Ir3AuAlB7 (Pm)

This crystal was built from Ru3AuAlB7 (Pm; itself made from RuB2 by substitution) by replacing Ru by Ir.

Method
GPAW relaxed the cell in PBEsol, with GPAW's PBE PAW data sets, plane waves to 550 eV, Gaussian smearing of 0.1 eV. A copy was also relaxed with the machine-learned potential PET-OMat-S.

Computing times, on virtual CPUs of a shared server
Method | k-points | One run
PBEsol (GPAW) | 7×10×3 | 60 s on 8 CPUs
rSCAN (VASP) | 7×10×3 | not given
PET-OMat-S | n/a | under 1 s on 1 CPU
One run is the wall time to compute the 12-atom cell from scratch, at fixed geometry with those k-points, plus any analysis of its bands, orbitals and charges, which differs between methods.

A machine-learned potential finds that this structure, once disturbed, distorts and gains at least 23 meV per atom. The density of states is a broadened average over interpolated bands, and can be 20% or more from the value at the Fermi level itself.

Properties
Formation energy (eV/atom): PBEsol gives 0.053, PET-OMat-S gives 0.068
Volume per atom (Å³): PBEsol gives 10.54, PET-OMat-S gives 10.69
Bulk modulus (GPa): PET-OMat-S gives 215
Density of states within 0.4 eV of E_F (states/eV per atom): PBEsol gives 0.26

It has no band gap in PBEsol.

Stability
At 0 K, PET-OMat-S finds it unstable, with imaginary vibration in a supercell of 48 atoms (down to 39i cm⁻¹). In PBEsol it is unstable against its elements.

Structure
Monoclinic, Pm (No. 6), with a = 4.015 Å, b = 3.177 Å, c = 9.951 Å, β = 95.0°
B 1a (0.742, 0, 0.577), 1a (0.588, 0, 0.927), 1b (0.306, 1/2, 0.883), 1a (0.654, 0, 0.107), 1b (0.364, 1/2, 0.152), 1a (0.693, 0, 0.383), 1b (0.413, 1/2, 0.335)
Al 1b (0.245, 1/2, 0.638)
Ir 1a (0.142, 0, 0.025), 1a (0.208, 0, 0.454), 1b (0.868, 1/2, 0.239)
Au 1b (0.777, 1/2, 0.779)